Relaxed structures: SnGe3O8

In SnGe3O8, one Ge atom in 6 (site 2 of 2) was replaced by Ga, In or Sb. All runs used one cell of 24 atoms, in which the atoms and the lattice relaxed.

SnGe3O8 (C2), relaxed in PBEsol (our DFT code):
{"group": "C2", "cell": {"a": 6.993, "b": 7.0, "c": 7.533, "beta": 90.13}, "sites": [["Ge", "2a", 0, 0.6683, 0], ["Ge", "4c", 0.1676, 0.0003, 0.7638], ["O", "4c", 0.0196, 0.2008, 0.7331], ["O", "4c", 0.0263, 0.7956, 0.8005], ["O", "4c", 0.1984, 0.5202, 0.0396], ["O", "4c", 0.2181, 0.4883, 0.4439], ["Sn", "2b", 0, 0.3213, 0.5]]}

SnGe3O8 (C2), relaxed in r2SCAN (VASP):
{"group": "C2", "cell": {"a": 6.993, "b": 6.996, "c": 7.452, "beta": 90.29}, "sites": [["Ge", "2a", 0, 0.6651, 0], ["Ge", "4c", 0.1637, 0.0001, 0.7638], ["O", "4c", 0.0178, 0.2009, 0.7334], ["O", "4c", 0.0252, 0.7948, 0.8004], ["O", "4c", 0.199, 0.5195, 0.0399], ["O", "4c", 0.2202, 0.4891, 0.4444], ["Sn", "2b", 0, 0.3261, 0.5]]}

Ga substituting for Ge (site 2 of 2) in SnGe3O8 (C2), 1 in 6, spin-polarized, relaxed in PBEsol (our DFT code):
{"group": "C2", "cell": {"a": 16.538, "b": 7.089, "c": 7.119, "beta": 115.16}, "sites": [["Ga", "2b", 0, 0.1724, 0.5], ["Ge", "2a", 0, 0.6699, 0], ["Ge", "4c", 0.119, 0.9957, 0.2838], ["Ge", "4c", 0.1192, 0.5023, 0.7925], ["O", "4c", 0.0194, 0.5248, 0.8231], ["O", "4c", 0.0214, 0.0166, 0.32], ["O", "4c", 0.101, 0.7938, 0.1257], ["O", "4c", 0.1046, 0.301, 0.6396], ["O", "4c", 0.1345, 0.7005, 0.661], ["O", "4c", 0.1346, 0.194, 0.1537], ["O", "4c", 0.2215, 0.4944, 0.0161], ["O", "4c", 0.2235, 0.9815, 0.5006], ["Sn", "4c", 0.2495, 0.3242, 0.2531]]}

Ga substituting for Ge (site 2 of 2) in SnGe3O8 (C2), 1 in 6, spin-polarized, relaxed in r2SCAN (VASP):
{"group": "C2", "cell": {"a": 16.367, "b": 7.058, "c": 7.122, "beta": 115.22}, "sites": [["Ga", "2b", 0, 0.1697, 0.5], ["Ge", "2a", 0, 0.6648, 0], ["Ge", "4c", 0.1194, 0.5026, 0.7881], ["Ge", "4c", 0.1197, 0.9951, 0.2798], ["O", "4c", 0.0197, 0.5219, 0.8228], ["O", "4c", 0.0212, 0.0154, 0.3176], ["O", "4c", 0.1012, 0.7917, 0.1248], ["O", "4c", 0.1055, 0.2994, 0.6384], ["O", "4c", 0.1339, 0.7026, 0.6587], ["O", "4c", 0.1347, 0.1948, 0.1518], ["O", "4c", 0.222, 0.4963, 0.0127], ["O", "4c", 0.2238, 0.9828, 0.4993], ["Sn", "4c", 0.2497, 0.3301, 0.2519]]}

In substituting for Ge (site 2 of 2) in SnGe3O8 (C2), 1 in 6, spin-polarized, relaxed in PBEsol (our DFT code):
{"group": "C2", "cell": {"a": 16.758, "b": 7.03, "c": 7.197, "beta": 114.89}, "sites": [["Ge", "2a", 0, 0.3397, 0], ["Ge", "4c", 0.1208, 0.4875, 0.4389], ["Ge", "4c", 0.1221, 0.0115, 0.9718], ["In", "2b", 0, 0.8314, 0.5], ["O", "4c", 0.0205, 0.4846, 0.216], ["O", "4c", 0.024, 0.9874, 0.7543], ["O", "4c", 0.1019, 0.2217, 0.0807], ["O", "4c", 0.115, 0.686, 0.5792], ["O", "4c", 0.1317, 0.2809, 0.5882], ["O", "4c", 0.1417, 0.8162, 0.1389], ["O", "4c", 0.2212, 0.4898, 0.4145], ["O", "4c", 0.2237, 0.0262, 0.9532], ["Sn", "4c", 0.2482, 0.1727, 0.7513]]}

Sb substituting for Ge (site 2 of 2) in SnGe3O8 (C2), 1 in 6, spin-polarized, relaxed in PBEsol (our DFT code):
{"group": "C2", "cell": {"a": 17.036, "b": 6.787, "c": 7.22, "beta": 112.59}, "sites": [["Ge", "2a", 0, 0.6645, 0], ["Ge", "4c", 0.1198, 0.9974, 0.2873], ["Ge", "4c", 0.1302, 0.496, 0.8227], ["O", "4c", 0.0281, 0.5142, 0.8355], ["O", "4c", 0.0287, 0.0213, 0.3421], ["O", "4c", 0.0957, 0.793, 0.1242], ["O", "4c", 0.1218, 0.2712, 0.6919], ["O", "4c", 0.138, 0.2097, 0.1696], ["O", "4c", 0.14, 0.694, 0.6753], ["O", "4c", 0.2207, 0.9732, 0.4831], ["O", "4c", 0.2246, 0.5106, 0.037], ["Sb", "2b", 0, 0.2188, 0.5], ["Sn", "4c", 0.2481, 0.8277, 0.7355]]}

Sb substituting for Ge (site 2 of 2) in SnGe3O8 (C2), 1 in 6, spin-polarized, relaxed in r2SCAN (VASP):
{"group": "C2", "cell": {"a": 16.879, "b": 6.651, "c": 7.337, "beta": 112.72}, "sites": [["Ge", "2a", 0, 0.6599, 0], ["Ge", "4c", 0.1201, 0.9997, 0.2865], ["Ge", "4c", 0.1309, 0.4921, 0.8221], ["O", "4c", 0.0293, 0.5101, 0.8392], ["O", "4c", 0.0294, 0.0216, 0.3439], ["O", "4c", 0.0956, 0.7925, 0.126], ["O", "4c", 0.1225, 0.2623, 0.6947], ["O", "4c", 0.1388, 0.2155, 0.1726], ["O", "4c", 0.1395, 0.6921, 0.675], ["O", "4c", 0.2206, 0.975, 0.483], ["O", "4c", 0.2259, 0.5119, 0.0324], ["Sb", "2b", 0, 0.2186, 0.5], ["Sn", "4c", 0.2465, 0.8379, 0.7355]]}
